Relaxed structures: ZnS

One point defect at a time was put into ZnS: S vacancy (site 1 of 3); S vacancy (site 2 of 3). The perfect cell has 36 atoms. Its lattice was held, and the atoms relaxed.

A neutral S vacancy (site 2 of 3) in ZnS (P63mc), 36-atom cell, relaxed in PBE (GPAW):
35
Lattice="5.7695 -3.331 0 0 -6.662 0 0 0 -18.8667" pbc="T T T"
S 5.723 -3.347 -16.57
S 3.812 -6.662 -16.525
S 1.897 -3.345 -16.525
Zn 5.736 -7.79 -15.732
Zn 3.825 -4.443 -15.703
Zn 1.882 -1.115 -15.732
S 1.938 -7.76 -13.365
S 0.009 -4.419 -13.365
S 3.864 -4.421 -13.347
Zn 1.934 -5.535 -12.565
Zn 3.869 -8.861 -12.529
Zn 0.021 -2.196 -12.529
S 3.919 -8.843 -10.161
S 1.98 -5.508 -10.211
S 0.062 -2.162 -10.161
Zn 3.893 -6.604 -9.377
Zn 1.987 -3.304 -9.377
Zn 0.096 -6.596 -9.311
S 3.902 -6.566 -7.018
S 2.025 -3.314 -7.018
S 0.186 -6.544 -6.923
Zn 3.938 -8.803 -6.329
Zn 0.106 -2.165 -6.329
Zn 2.107 -5.435 -5.819
S 5.695 -5.511 -3.96
S 3.834 -2.29 -3.96
Zn 3.269 -4.764 -3.557
Zn 5.496 -7.623 -3.084
Zn 1.907 -1.406 -3.084
S 3.712 -4.508 -0.999
S 5.704 -7.809 -0.796
S 1.85 -1.133 -0.796
Zn 5.607 -3.414 -0.095
Zn 3.773 -6.633 -0.016
Zn 1.902 -3.393 -0.016
